Au2BiAlO4 (P-3m1)

This crystal was modelled from Ag2BiGaO4 (P-3m1; itself made from AgGaO2 by substitution) by replacing Ag by Au, then replacing Ga by Al.

r2SCAN: meta-GGA DFT (VASP), gave the structure
HSE06: hybrid DFT (VASP), at the r2SCAN geometry
PBEsol: plane-wave DFT (VASP), relaxed for itself

Computing times, on virtual CPUs of a shared AMD EPYC server
Method | k-points | One run
r2SCAN (VASP) | 9×9×2 | 3.2 min on 1 CPU
PBEsol (VASP) | 9×9×2 | 92 s on 1 CPU
HSE06 (VASP) | 5×5×1 | 7.4 min on 2 CPUs
One run is the wall time to compute the 8-atom cell from scratch, at fixed geometry with those k-points, plus any analysis of its bands, orbitals and charges, which differs between methods.

A machine-learned potential finds that this structure, once disturbed, distorts and gains at least 66 meV per atom. Spin-orbit coupling is left out of the properties listed below, though the crystal holds Bi.

data_Au2BiAlO4
_symmetry_space_group_name_H-M 'P-3m1'
_symmetry_Int_Tables_number 164
_cell_length_a 3.159
_cell_length_b 3.159
_cell_length_c 12.937
_cell_angle_alpha 90
_cell_angle_beta 90
_cell_angle_gamma 120
loop_
_atom_site_label
_atom_site_fract_x
_atom_site_fract_y
_atom_site_fract_z
O1 0.3333 0.6667 0.4326
O2 0.3333 0.6667 0.1141
Al1 0 0 0.5
Au1 0.3333 0.6667 0.2713
Bi1 0 0 0

Al has 6 O at 2.02 Å; Bi has 6 O at 2.35 Å.

Property | r2SCAN | HSE06 | PBEsol
Band gap (eV) | 0.54 | 0.96 | 0.11
Formation energy (eV/atom) | −1.202 | n/a | −1.142
Volume per atom (Å³) | 13.97 | n/a | 13.70
Harmonic-mean electron mass (m_e) | 0.340 | n/a | n/a
Harmonic-mean hole mass (m_e) | 0.46 | n/a | n/a

In r2SCAN the gap is indirect; the valence edge is mainly Au d; the conduction edge is mainly Bi p and O p. mBJ in the program VASP has no result, as it failed a test of convergence.

At 0 K, the machine-learned potential MACE-MPA-0 finds it unstable, with imaginary vibration in a supercell of 32 atoms (down to 48i cm⁻¹).